Relaxed structures from a DFT study of Br on O's site in La2O3 (P-3m1)

They can include metastable forms and reference structures, such as a clean host or a free molecule. Learned potentials proposed many of the starting structures, and made any amorphous part.

A periodic cell (BrLa24O35, charge +1), relaxed in r2SCAN:
60
Lattice="7.8705 0 -6.1266 -3.9353 6.8161 -6.1266 3.9353 6.8161 6.1266" pbc="T T T"
O 5.958 5.601 -8.195
O 1.877 5.674 -8.203
O 3.979 9.177 -8.197
La 3.886 4.585 -7.595
La 5.895 7.89 -7.59
La 2.031 7.975 -7.593
O 3.935 6.814 -6.164
O 5.956 3.324 -6.101
O 1.968 3.409 -6.129
Br -3.923 6.817 -6.13
O -0.093 6.817 -6.105
O 1.966 10.219 -6.127
O 5.959 10.303 -6.11
La 4.063 2.277 -4.674
La -0.053 8.979 -4.674
La 7.809 9.193 -4.678
La 2.009 5.622 -4.62
La 5.933 5.742 -4.618
La 3.869 9.079 -4.622
La 5.763 12.445 -4.453
La 7.9 2.432 -4.445
La -1.839 5.577 -4.44
O 3.996 4.558 -3.983
O 1.955 7.892 -3.979
O 5.865 7.996 -3.981
O 5.987 1.122 -3.875
O 0.091 4.476 -3.907
O 7.888 4.654 -3.906
O -2.016 7.891 -3.872
O 3.844 11.317 -3.914
O 7.85 11.434 -3.876
O 0.032 2.198 -2.254
O 9.892 5.74 -2.253
O 1.896 12.509 -2.254
O 4.039 2.314 -2.221
O -0.01 8.977 -2.218
O 3.882 9.072 -2.15
O 7.787 9.153 -2.216
O 2.013 5.636 -2.146
O 5.921 5.737 -2.147
La 2.123 1.19 -1.684
La 9.72 8.056 -1.679
La -0.022 11.198 -1.682
La 0.066 4.443 -1.451
La 4.008 4.549 -1.511
La 1.944 7.89 -1.506
La 5.866 8.005 -1.509
La 3.825 11.353 -1.456
La 7.926 4.652 -1.447
O 1.922 3.323 -0.023
O 0.004 6.818 0.002
O 3.94 6.815 0.036
O 7.974 6.811 -0.021
O 1.929 10.31 -0.023
La 1.98 5.744 1.465
La 5.85 5.654 1.462
La 3.991 9.046 1.463
O 3.897 4.457 2.07
O 1.917 8.033 2.072
O 6.005 7.957 2.068

A periodic cell (BrLa24O35, charge -1), relaxed in r2SCAN:
60
Lattice="7.8705 0 -6.1266 -3.9353 6.8161 -6.1266 3.9353 6.8161 6.1266" pbc="T T T"
O 1.874 5.647 -8.216
O 5.951 5.621 -8.195
O 3.861 9.08 -8.124
La 3.898 4.596 -7.602
La 1.964 7.944 -7.564
La 5.924 8.001 -7.638
O 5.861 3.391 -6.157
O 1.974 3.418 -6.122
O -0.101 6.797 -6.134
O 3.87 6.778 -6.11
O 5.957 10.32 -6.128
La 7.832 9.173 -4.694
La 4.077 2.291 -4.647
La 2.015 5.637 -4.581
La 5.889 5.774 -4.648
La -0.12 9.058 -4.594
La 3.832 9.083 -4.642
La -1.838 5.554 -4.455
La 5.769 12.451 -4.461
La 8 2.432 -4.372
O 1.948 7.892 -3.97
O 5.854 8.027 -4.02
O 5.966 1.122 -3.866
O 0.101 4.484 -3.87
O 3.988 4.564 -3.94
O 7.759 4.679 -3.948
O -2 7.777 -3.885
O 3.862 11.316 -3.926
O 7.854 11.421 -3.897
O 0.023 2.228 -2.22
O 4.016 2.335 -2.187
O 9.876 5.872 -2.228
O 0.119 8.967 -2.159
O 3.894 9.086 -2.175
O 7.779 9.169 -2.247
O 1.912 12.528 -2.248
O 2.027 5.623 -2.101
O 5.931 5.763 -2.148
La 2.109 1.199 -1.655
La 9.716 8.096 -1.661
La -0.125 11.217 -1.744
La 4.051 4.57 -1.474
La 7.994 4.591 -1.516
La 1.994 7.872 -1.468
La 5.865 8.015 -1.534
La 3.802 11.36 -1.468
La 0.048 4.479 -1.421
Br 0.004 0.01 0.007
O 1.918 3.33 0.017
O 5.912 3.423 0.002
O 0.009 6.814 0.005
O 4.008 6.871 -0.008
O 7.978 6.856 0.021
O 2.019 10.262 0.044
La 1.952 5.648 1.525
La 5.914 5.706 1.45
La 3.981 9.058 1.487
O 4.018 4.566 2.008
O 1.928 8.03 2.078
O 6.005 8.004 2.1

A periodic cell (BrLa24O35, atomic moments summing to 0.5 μB), relaxed in r2SCAN:
60
Lattice="7.8705 0 -6.1266 -3.9353 6.8161 -6.1266 3.9353 6.8161 6.1266" pbc="T T T"
O 5.953 5.607 -8.195
O 1.872 5.655 -8.206
O 3.902 9.115 -8.163
La 3.89 4.584 -7.6
La 5.909 7.941 -7.628
La 1.989 7.956 -7.579
O 1.976 3.406 -6.126
O 5.92 3.354 -6.135
O -0.104 6.81 -6.126
O 3.908 6.794 -6.135
O 5.957 10.316 -6.119
La 4.074 2.278 -4.663
La 7.825 9.177 -4.688
La 2.014 5.626 -4.599
La 5.908 5.76 -4.636
La -0.095 9.016 -4.631
La 3.849 9.076 -4.629
La -1.846 5.557 -4.456
La 5.767 12.44 -4.458
La 7.958 2.427 -4.409
O 3.993 4.556 -3.967
O 1.949 7.887 -3.983
O 5.859 8.011 -4.002
O 5.974 1.114 -3.872
O 0.092 4.474 -3.899
O 7.815 4.67 -3.935
O -2.013 7.81 -3.879
O 3.855 11.312 -3.916
O 7.85 11.42 -3.881
O 9.891 5.821 -2.25
O 1.905 12.517 -2.255
O 0.029 2.211 -2.247
O 4.025 2.32 -2.208
O 0.063 8.96 -2.193
O 3.887 9.075 -2.159
O 7.787 9.156 -2.231
O 2.02 5.62 -2.126
O 5.93 5.745 -2.147
La 2.112 1.19 -1.671
La 9.725 8.074 -1.673
La -0.08 11.204 -1.719
La 4.032 4.556 -1.499
La 7.973 4.615 -1.497
La 1.971 7.871 -1.492
La 5.867 8.005 -1.529
La 3.805 11.353 -1.464
La 0.054 4.454 -1.44
Br 0.003 0.001 -0.001
O 1.919 3.317 -0.006
O 5.91 3.41 -0.001
O 0.003 6.816 -0.001
O 3.972 6.835 0.007
O 7.982 6.821 -0.002
O 1.955 10.277 0.004
La 1.97 5.689 1.5
La 5.891 5.674 1.451
La 3.99 9.046 1.472
O 3.977 4.514 2.035
O 1.927 8.025 2.066
O 6.007 7.975 2.078

A periodic cell (BrLa24O35, charge +1), relaxed in r2SCAN:
60
Lattice="7.8705 0 -6.1266 -3.9353 6.8161 -6.1266 3.9353 6.8161 6.1266" pbc="T T T"
O 1.892 5.581 -8.289
O 6 5.6 -8.279
Br 3.936 9.088 -7.933
La 3.951 4.585 -7.618
La 6.317 7.709 -7.55
La 1.553 7.712 -7.548
O -0.143 6.738 -6.227
O 5.999 3.33 -6.104
O 3.978 6.523 -6.044
O 6.131 10.402 -6.041
La 7.872 2.271 -4.753
La 3.934 9.089 -4.71
La 3.924 2.219 -4.608
La 2.054 5.604 -4.632
La 5.878 5.644 -4.598
La -1.92 5.695 -4.608
La -0.021 9.128 -4.6
La 7.895 9.198 -4.629
La 5.947 12.49 -4.599
O 1.977 7.918 -4.093
O 5.926 7.98 -4.092
O 3.899 11.367 -4.092
O 0.046 4.546 -3.993
O 5.884 1.119 -3.856
O 3.99 4.456 -3.914
O 7.866 4.564 -3.856
O -1.946 7.942 -3.856
O 7.917 11.449 -3.915
O 0.001 2.275 -2.254
O 3.933 9.088 -2.295
O 2.033 5.655 -2.226
O 5.857 5.796 -2.165
O 0.122 9.069 -2.165
O 7.86 9.155 -2.224
O 1.911 12.451 -2.222
O 3.817 2.227 -2.148
O 9.859 5.806 -2.149
La 2.078 7.887 -1.551
La 5.9 8.078 -1.552
La 3.826 11.296 -1.554
La 1.861 1.074 -1.545
La 0.105 4.485 -1.546
La 3.969 4.511 -1.492
La 9.84 8.079 -1.544
La -0.047 11.35 -1.491
La 7.87 5.022 -1.424
O 0.136 6.729 -0.101
O 7.876 6.978 -0.103
O 0.02 0.123 0.018
O 1.849 3.368 0.019
O 3.876 6.846 -0.015
O 5.907 10.156 -0.02
O 2.023 10.256 -0.02
O 5.631 3.523 0.086
La 5.797 5.646 1.498
La 1.924 5.713 1.52
La 3.935 9.087 1.454
O 5.882 7.912 2.138
O 1.944 7.988 2.138
O 3.833 4.539 2.213

A periodic cell (BrLa24O35, charge -1), relaxed in r2SCAN:
60
Lattice="7.8705 0 -6.1266 -3.9353 6.8161 -6.1266 3.9353 6.8161 6.1266" pbc="T T T"
O 6.016 5.63 -8.317
O 2.009 5.493 -8.239
Br 3.851 8.995 -7.937
La 1.436 7.655 -7.661
La 4.017 4.559 -7.596
La 6.303 7.744 -7.577
O 6.071 3.396 -6.177
O -0.165 6.719 -6.187
O 6.105 10.292 -6.073
O 4.079 6.499 -5.996
La 7.924 2.278 -4.769
La 2.066 5.566 -4.664
La 3.948 8.994 -4.745
La 5.902 5.614 -4.575
La -1.94 5.7 -4.643
La 0.013 9.148 -4.64
La 7.886 9.192 -4.594
La 3.886 2.129 -4.54
La 5.869 12.517 -4.528
O 1.973 7.888 -4.098
O 3.92 11.203 -4.14
O 6.005 1.192 -3.973
O 0.039 4.548 -4.016
O 5.952 7.948 -4.041
O 4.009 4.446 -3.913
O -1.927 7.965 -3.883
O 7.91 11.431 -3.917
O 7.893 4.54 -3.825
O 2.023 5.665 -2.266
O 3.942 9.066 -2.284
O -0.008 2.273 -2.249
O 0.128 9.059 -2.204
O 7.883 9.126 -2.175
O 1.813 12.357 -2.196
O 3.757 2.356 -2.104
O 5.893 5.796 -2.143
O 9.835 5.793 -2.122
La 1.899 1.005 -1.627
La 0.11 4.483 -1.572
La 2.075 7.888 -1.581
La 3.831 11.35 -1.636
La 3.973 4.564 -1.472
La 5.901 8.076 -1.521
La 9.867 8.051 -1.507
La -0.089 11.32 -1.473
La 7.871 4.939 -1.398
O 0.127 6.74 -0.104
O 3.836 6.86 -0.059
O 0.05 0.094 -0.013
O 1.872 3.463 0.048
O 7.857 6.902 -0.043
O 5.933 10.135 0.017
O 1.952 10.246 0.013
O 5.642 3.583 0.091
La 3.882 9.112 1.43
La 1.944 5.703 1.531
La 5.891 5.657 1.556
O 5.739 7.943 2.09
O 3.828 4.541 2.204
O 1.933 7.978 2.17

A periodic cell (BrLa24O35, atomic moments summing to 0.5 μB), relaxed in r2SCAN:
60
Lattice="7.8705 0 -6.1266 -3.9353 6.8161 -6.1266 3.9353 6.8161 6.1266" pbc="T T T"
O 1.972 5.522 -8.261
O 6.015 5.615 -8.3
Br 3.877 9.043 -7.925
La 3.992 4.571 -7.603
La 1.481 7.679 -7.629
La 6.296 7.724 -7.563
O -0.154 6.745 -6.179
O 6.036 3.366 -6.144
O 6.094 10.376 -6.05
O 4.044 6.516 -6.017
La 7.898 2.274 -4.756
La 3.938 9.049 -4.725
La 3.906 2.183 -4.571
La 2.066 5.593 -4.646
La 5.895 5.636 -4.583
La -1.924 5.703 -4.627
La -0.006 9.137 -4.617
La 7.89 9.203 -4.615
La 5.908 12.501 -4.555
O 1.98 7.911 -4.087
O 5.937 7.976 -4.068
O 3.895 11.286 -4.105
O 0.05 4.553 -4.006
O 5.958 1.163 -3.916
O 4.007 4.459 -3.916
O -1.943 7.96 -3.86
O 7.916 11.445 -3.92
O 7.882 4.551 -3.837
O -0.002 2.278 -2.253
O 3.937 9.09 -2.277
O 2.03 5.673 -2.243
O 5.88 5.809 -2.15
O 0.115 9.065 -2.173
O 7.876 9.142 -2.207
O 1.835 12.406 -2.215
O 3.788 2.324 -2.133
O 9.842 5.805 -2.143
La 1.886 1.045 -1.598
La 0.116 4.486 -1.561
La 2.072 7.899 -1.564
La 3.818 11.346 -1.608
La 3.974 4.551 -1.48
La 5.906 8.091 -1.538
La 9.856 8.068 -1.53
La -0.077 11.339 -1.48
La 7.872 4.982 -1.411
O 0.122 6.734 -0.099
O 7.872 6.941 -0.066
O 0.03 0.113 0
O 1.864 3.411 0.03
O 3.855 6.852 -0.032
O 5.941 10.15 0.008
O 1.985 10.272 -0.003
O 5.633 3.557 0.098
La 3.91 9.11 1.44
La 1.931 5.715 1.522
La 5.828 5.655 1.526
O 5.806 7.937 2.107
O 1.937 7.992 2.144
O 3.821 4.539 2.209

A periodic cell (BrLa48O71, charge +1), relaxed in r2SCAN:
120
Lattice="-11.8058 -6.8161 0 0 -13.6322 0 -7.8705 0 12.2532" pbc="T T T"
O -9.854 -17.079 -0.001
O -11.802 -13.632 0.002
O -7.868 -13.632 0.016
O -3.886 -13.632 0
O -1.94 -10.264 0.004
O -9.858 -10.185 -0.001
O -5.899 -10.225 0.001
Br -11.803 -6.816 0.002
O -7.912 -6.817 0.003
O -5.899 -3.408 0.001
O -1.944 -3.369 0.002
La -5.943 -14.791 1.522
La -9.832 -14.719 1.523
La -7.825 -11.387 1.523
La -3.885 -11.384 1.517
La -11.805 -11.309 1.517
La -5.862 -7.976 1.504
La -1.962 -7.908 1.503
La -7.909 -4.571 1.517
La -3.972 -4.566 1.504
La -11.804 -18.016 1.664
La -9.694 -8.032 1.664
La -2.107 -1.22 1.666
O -3.902 -9.1 2.147
O -5.924 -5.7 2.148
O -1.969 -5.65 2.147
O -7.9 -15.917 2.169
O -11.796 -15.807 2.226
O -9.83 -12.461 2.169
O -5.871 -12.518 2.169
O -1.925 -12.524 2.236
O -7.785 -9.142 2.227
O -11.8 -9.041 2.235
O -9.877 -5.701 2.236
O -4.021 -2.318 2.227
O -13.781 -14.741 3.945
O -5.871 -7.956 3.945
O -3.95 -4.567 3.946
O -11.81 -18.102 4.028
O -5.934 -14.775 3.982
O -9.825 -14.734 3.983
O -7.843 -11.386 3.982
O -3.914 -11.366 3.968
O -11.807 -11.341 3.968
O -13.832 -7.995 4.029
O -9.768 -7.983 4.028
O -7.882 -4.556 3.968
La -13.761 -19.325 4.646
La -7.892 -15.919 4.626
La -13.786 -12.483 4.607
La -9.836 -12.466 4.626
La -5.873 -12.51 4.625
La -11.797 -9.072 4.646
La -3.913 -9.081 4.606
La -9.851 -5.682 4.647
La -5.903 -5.699 4.607
La -11.813 -15.828 4.682
La -7.798 -9.118 4.683
La -3.994 -2.318 4.682
O -13.787 -17.006 6.144
O -15.738 -13.632 6.128
O -11.841 -13.629 6.112
O -13.791 -10.256 6.144
O -9.836 -10.224 6.128
O -5.878 -10.192 6.112
O -15.738 -6.816 6.128
O -11.802 -6.816 6.081
O -7.829 -6.819 6.143
O -9.835 -3.408 6.128
O -5.883 -3.443 6.112
O -7.867 -13.632 6.175
La -15.676 -18.13 7.574
La -9.818 -14.767 7.608
La -13.767 -14.749 7.648
La -15.757 -11.368 7.648
La -7.872 -11.375 7.609
La -11.871 -11.33 7.574
La -9.833 -7.982 7.631
La -5.883 -7.965 7.648
La -13.796 -7.939 7.631
La -7.857 -4.62 7.574
La -11.777 -4.529 7.63
La -5.909 -1.123 7.609
O -9.901 -12.465 8.227
O -5.838 -12.454 8.228
O -7.86 -2.346 8.228
O -15.72 -15.881 8.31
O -11.788 -15.891 8.287
O -13.798 -12.492 8.31
O -15.756 -9.083 8.288
O -11.825 -9.062 8.274
O -7.862 -9.107 8.288
O -13.735 -5.673 8.272
O -9.845 -5.714 8.274
O -5.889 -5.707 8.31
O -15.649 -18.131 10.028
O -9.792 -14.747 10.019
O -7.87 -11.408 10.021
O -11.885 -11.307 10.029
O -17.744 -7.924 10.02
O -7.873 -4.642 10.029
O -17.7 -14.798 10.107
O -13.746 -14.749 10.107
O -15.767 -11.349 10.107
O -9.839 -7.987 10.087
O -13.798 -7.931 10.087
O -11.77 -4.53 10.086
La -17.565 -19.229 10.592
La -9.976 -12.417 10.591
La -7.865 -2.433 10.592
La -11.759 -15.876 10.737
La -15.784 -9.065 10.739
La -11.844 -9.061 10.733
La -7.864 -9.139 10.738
La -13.727 -5.658 10.732
La -9.837 -5.729 10.733
La -15.699 -15.883 10.752
La -17.708 -12.54 10.752
La -13.808 -12.472 10.751
O -11.802 -6.816 12.24

A periodic cell (BrLa24O35, charge +1), relaxed in HSE06:
60
Lattice="7.8705 0 -6.1266 -3.9353 6.8161 -6.1266 3.9353 6.8161 6.1266" pbc="T T T"
O 5.956 5.6 -8.204
O 1.878 5.677 -8.206
O 3.983 9.17 -8.206
La 3.886 4.583 -7.605
La 5.902 7.889 -7.606
La 2.03 7.979 -7.605
O 3.938 6.816 -6.168
O 5.955 3.317 -6.104
O 1.968 3.411 -6.129
Br -3.933 6.815 -6.127
O -0.093 6.824 -6.106
O 1.971 10.222 -6.128
O 5.964 10.303 -6.108
La 4.061 2.271 -4.665
La -0.056 8.984 -4.665
La 7.815 9.19 -4.665
La 2.012 5.626 -4.603
La 5.935 5.74 -4.603
La 3.871 9.078 -4.602
La 7.899 2.423 -4.447
La -1.844 5.581 -4.446
La 5.759 12.439 -4.445
O 3.997 4.554 -3.986
O 1.953 7.896 -3.984
O 5.869 7.994 -3.984
O 5.986 1.116 -3.877
O 0.084 4.483 -3.911
O 7.889 4.642 -3.912
O -2.016 7.891 -3.875
O 3.844 11.319 -3.912
O 7.848 11.435 -3.876
O 0.03 2.195 -2.253
O 9.897 5.74 -2.253
O 1.893 12.515 -2.253
O 4.033 2.312 -2.219
O -0.009 8.989 -2.217
O 7.795 9.149 -2.214
O 2.011 5.635 -2.142
O 5.927 5.735 -2.143
O 3.881 9.077 -2.143
La 2.117 1.192 -1.683
La 9.723 8.049 -1.683
La -0.02 11.207 -1.681
La 0.064 4.439 -1.463
La 4.008 4.552 -1.524
La 7.936 4.646 -1.465
La 1.944 7.89 -1.525
La 5.865 8.006 -1.525
La 3.819 11.36 -1.463
O 1.919 3.324 -0.022
O 0.005 6.816 0
O 3.939 6.817 0.04
O 7.977 6.806 -0.021
O 1.927 10.312 -0.022
La 1.978 5.744 1.477
La 5.849 5.653 1.476
La 3.992 9.052 1.476
O 3.896 4.462 2.078
O 1.923 8.03 2.077
O 6.001 7.956 2.075

A periodic cell (BrLa24O35, net moment 1 μB), relaxed in HSE06:
60
Lattice="7.8705 0 -6.1266 -3.9353 6.8161 -6.1266 3.9353 6.8161 6.1266" pbc="T T T"
O 5.953 5.608 -8.2
O 1.873 5.658 -8.214
O 3.904 9.112 -8.166
La 3.889 4.582 -7.611
La 5.911 7.945 -7.639
La 1.991 7.956 -7.59
O 5.914 3.346 -6.138
O 1.975 3.407 -6.127
Br -3.931 6.815 -6.127
O -0.106 6.814 -6.127
O 3.909 6.79 -6.138
O 5.96 10.316 -6.12
La 4.073 2.274 -4.657
La 7.826 9.177 -4.679
La 2.016 5.625 -4.591
La 5.908 5.759 -4.627
La -0.102 9.021 -4.623
La 3.846 9.076 -4.619
La -1.845 5.557 -4.453
La 5.766 12.443 -4.455
La 7.963 2.428 -4.403
O 3.994 4.554 -3.968
O 1.945 7.887 -3.986
O 5.859 8.009 -4.002
O 5.977 1.115 -3.876
O 0.091 4.48 -3.897
O 7.814 4.667 -3.936
O -2.013 7.81 -3.882
O 3.857 11.314 -3.916
O 7.849 11.423 -3.886
O 1.902 12.517 -2.252
O 0.03 2.208 -2.242
O 4.021 2.317 -2.21
O 9.893 5.821 -2.246
O 0.065 8.964 -2.192
O 3.885 9.078 -2.159
O 7.789 9.15 -2.233
O 2.02 5.622 -2.127
O 5.934 5.745 -2.143
La 2.112 1.188 -1.673
La 9.724 8.073 -1.676
La -0.083 11.203 -1.725
La 4.034 4.557 -1.51
La 7.98 4.61 -1.504
La 1.971 7.873 -1.501
La 5.864 8.006 -1.537
La 3.805 11.358 -1.471
La 0.054 4.454 -1.45
O 1.916 3.317 -0.005
O 5.909 3.41 -0.001
O 0.003 6.815 -0.001
O 3.97 6.839 0.01
O 7.984 6.817 -0.001
O 1.963 10.285 0.008
La 1.969 5.684 1.511
La 5.888 5.675 1.462
La 3.99 9.048 1.483
O 3.976 4.518 2.038
O 1.927 8.023 2.071
O 6.006 7.973 2.087

A periodic cell (BrLa24O35, charge -1), relaxed in HSE06:
60
Lattice="7.8705 0 -6.1266 -3.9353 6.8161 -6.1266 3.9353 6.8161 6.1266" pbc="T T T"
O 1.872 5.649 -8.225
O 5.948 5.621 -8.2
O 3.859 9.072 -8.125
La 5.926 8.012 -7.655
La 3.896 4.594 -7.612
La 1.963 7.942 -7.573
O 5.847 3.388 -6.165
O 1.973 3.417 -6.121
O -0.105 6.796 -6.138
O 3.865 6.771 -6.106
O 5.96 10.323 -6.126
La 7.835 9.172 -4.686
La 4.078 2.289 -4.642
La 2.015 5.636 -4.572
La 5.886 5.778 -4.642
La -0.129 9.07 -4.582
La 3.825 9.083 -4.629
La -1.837 5.551 -4.453
La 5.769 12.453 -4.458
La 8.011 2.432 -4.367
O 7.753 4.675 -3.957
O 1.944 7.889 -3.968
O 5.852 8.028 -4.02
O 5.963 1.118 -3.865
O 0.098 4.486 -3.867
O 3.989 4.563 -3.942
O -1.998 7.772 -3.893
O 3.866 11.319 -3.924
O 7.853 11.422 -3.9
O 0.025 2.228 -2.217
O 4.013 2.332 -2.188
O 9.878 5.878 -2.222
O 0.124 8.973 -2.152
O 3.891 9.088 -2.174
O 7.781 9.164 -2.249
O 1.915 12.533 -2.249
O 2.028 5.623 -2.1
O 5.935 5.764 -2.149
La 2.109 1.199 -1.656
La 9.717 8.099 -1.663
La -0.133 11.218 -1.748
La 4.056 4.57 -1.487
La 8.006 4.579 -1.532
La 1.994 7.871 -1.474
La 5.864 8.015 -1.544
La 3.8 11.362 -1.472
La 0.045 4.482 -1.429
Br 0.004 0.008 0.005
O 1.916 3.329 0.013
O 5.912 3.423 0.002
O 0.008 6.816 0.005
O 4.013 6.878 -0.012
O 7.983 6.857 0.023
O 2.033 10.264 0.053
La 1.951 5.637 1.54
La 5.916 5.708 1.458
La 3.982 9.056 1.497
O 4.021 4.576 2.01
O 1.929 8.029 2.083
O 6.007 8.002 2.11

A periodic cell (BrLa24O35, charge +1), relaxed in DD-RSH-CAM:
60
Lattice="7.8705 0 -6.1266 -3.9353 6.8161 -6.1266 3.9353 6.8161 6.1266" pbc="T T T"
O 5.956 5.6 -8.206
O 1.877 5.677 -8.208
O 3.983 9.17 -8.208
La 3.884 4.583 -7.611
La 5.903 7.887 -7.611
La 2.031 7.981 -7.61
O 3.938 6.816 -6.17
O 5.954 3.315 -6.104
O 1.968 3.411 -6.129
Br -3.933 6.815 -6.127
O -0.094 6.826 -6.106
O 1.971 10.222 -6.128
O 5.967 10.303 -6.108
La 4.062 2.27 -4.661
La -0.057 8.983 -4.66
La 7.815 9.192 -4.66
La 2.014 5.625 -4.597
La 5.936 5.742 -4.597
La 3.869 9.078 -4.597
La 7.899 2.424 -4.442
La -1.843 5.581 -4.441
La 5.757 12.438 -4.44
O 3.998 4.555 -3.984
O 1.952 7.895 -3.982
O 5.868 7.995 -3.983
O 5.986 1.117 -3.875
O 0.084 4.484 -3.909
O 7.889 4.641 -3.911
O -2.016 7.891 -3.873
O 3.845 11.319 -3.91
O 7.848 11.434 -3.874
O 0.03 2.196 -2.255
O 9.896 5.74 -2.255
O 1.894 12.514 -2.255
O 4.032 2.312 -2.221
O -0.008 8.99 -2.218
O 7.795 9.148 -2.215
O 2.012 5.635 -2.144
O 5.928 5.737 -2.144
O 3.88 9.076 -2.145
La 2.118 1.193 -1.687
La 9.722 8.05 -1.687
La -0.02 11.206 -1.686
La 0.064 4.438 -1.468
La 4.01 4.553 -1.53
La 7.938 4.647 -1.469
La 1.943 7.888 -1.53
La 5.864 8.008 -1.53
La 3.818 11.361 -1.467
O 1.916 3.324 -0.022
O 0.005 6.816 0
O 3.939 6.817 0.041
O 7.978 6.803 -0.021
O 1.928 10.314 -0.022
La 1.978 5.745 1.483
La 5.848 5.652 1.481
La 3.993 9.052 1.482
O 3.896 4.461 2.081
O 1.923 8.031 2.08
O 6.001 7.955 2.078

A periodic cell (BrLa24O35, net moment 1 μB), relaxed in DD-RSH-CAM:
60
Lattice="7.8705 0 -6.1266 -3.9353 6.8161 -6.1266 3.9353 6.8161 6.1266" pbc="T T T"
O 5.953 5.606 -8.203
O 1.872 5.658 -8.218
O 3.903 9.111 -8.166
La 3.887 4.582 -7.617
La 5.912 7.944 -7.645
La 1.992 7.956 -7.596
O 5.91 3.345 -6.14
O 1.975 3.407 -6.127
Br -3.931 6.815 -6.127
O -0.107 6.815 -6.127
O 3.908 6.788 -6.138
O 5.963 10.316 -6.121
La 4.075 2.274 -4.652
La 7.825 9.178 -4.675
La 2.017 5.624 -4.585
La 5.908 5.76 -4.621
La -0.103 9.021 -4.619
La 3.843 9.075 -4.613
La 5.765 12.442 -4.45
La 7.964 2.428 -4.398
La -1.843 5.556 -4.448
O 3.995 4.554 -3.966
O 1.945 7.886 -3.983
O 5.857 8.01 -4.002
O 5.975 1.114 -3.873
O 0.09 4.481 -3.895
O 7.812 4.667 -3.936
O -2.012 7.807 -3.882
O 3.858 11.314 -3.915
O 7.849 11.422 -3.885
O 1.903 12.518 -2.255
O 0.03 2.208 -2.243
O 4.021 2.317 -2.211
O 9.892 5.823 -2.246
O 0.066 8.964 -2.192
O 3.883 9.078 -2.161
O 7.789 9.149 -2.235
O 2.021 5.622 -2.127
O 5.934 5.747 -2.145
La 2.114 1.189 -1.677
La 9.722 8.074 -1.681
La -0.084 11.202 -1.73
La 0.054 4.453 -1.454
La 4.037 4.557 -1.515
La 7.981 4.61 -1.509
La 1.97 7.871 -1.507
La 5.862 8.008 -1.544
La 3.803 11.358 -1.475
O 1.914 3.317 -0.004
O 5.909 3.41 -0.001
O 0.003 6.815 -0.001
O 3.971 6.841 0.01
O 7.985 6.816 0
O 1.967 10.286 0.01
La 1.968 5.685 1.517
La 5.887 5.674 1.468
La 3.993 9.048 1.489
O 3.977 4.519 2.039
O 1.927 8.025 2.074
O 6.007 7.973 2.091

A periodic cell (BrLa24O35, charge -1), relaxed in DD-RSH-CAM:
60
Lattice="7.8705 0 -6.1266 -3.9353 6.8161 -6.1266 3.9353 6.8161 6.1266" pbc="T T T"
O 1.874 5.647 -8.229
O 5.952 5.62 -8.2
O 3.863 9.065 -8.118
La 5.934 8.018 -7.662
La 3.899 4.588 -7.617
La 1.963 7.936 -7.582
O 5.822 3.381 -6.177
O 1.973 3.417 -6.121
O -0.11 6.79 -6.147
O 3.855 6.758 -6.1
O 5.968 10.329 -6.143
La 7.833 9.173 -4.68
La 4.081 2.285 -4.637
La 2.025 5.633 -4.564
La 5.881 5.783 -4.635
La -0.133 9.074 -4.578
La 3.816 9.083 -4.623
La 5.769 12.454 -4.452
La 8.026 2.434 -4.353
La -1.829 5.547 -4.446
O 7.747 4.671 -3.966
O 1.944 7.887 -3.964
O 5.846 8.03 -4.026
O 5.964 1.119 -3.859
O 0.105 4.492 -3.857
O 3.994 4.563 -3.932
O -1.989 7.771 -3.891
O 3.864 11.319 -3.929
O 7.856 11.418 -3.9
O 7.774 9.159 -2.259
O 1.914 12.531 -2.255
O 0.022 2.232 -2.215
O 4.015 2.332 -2.184
O 5.934 5.766 -2.153
O 9.867 5.878 -2.224
O 3.886 9.088 -2.184
O 2.035 5.621 -2.093
O 0.131 8.978 -2.145
La -0.147 11.217 -1.762
La 2.11 1.197 -1.663
La 9.709 8.103 -1.67
La 5.855 8.018 -1.552
La 4.065 4.569 -1.492
La 8.009 4.574 -1.536
La 1.999 7.867 -1.48
La 3.798 11.366 -1.478
La 0.047 4.48 -1.435
Br 0.004 0.009 0.006
O 1.908 3.322 0.029
O 5.911 3.421 0.004
O 0.006 6.818 0.005
O 4.024 6.893 -0.016
O 7.987 6.861 0.032
O 2.058 10.27 0.064
La 1.942 5.632 1.546
La 5.915 5.714 1.468
La 3.979 9.063 1.503
O 4.016 4.583 2.002
O 1.926 8.03 2.083
O 6.005 8.004 2.115
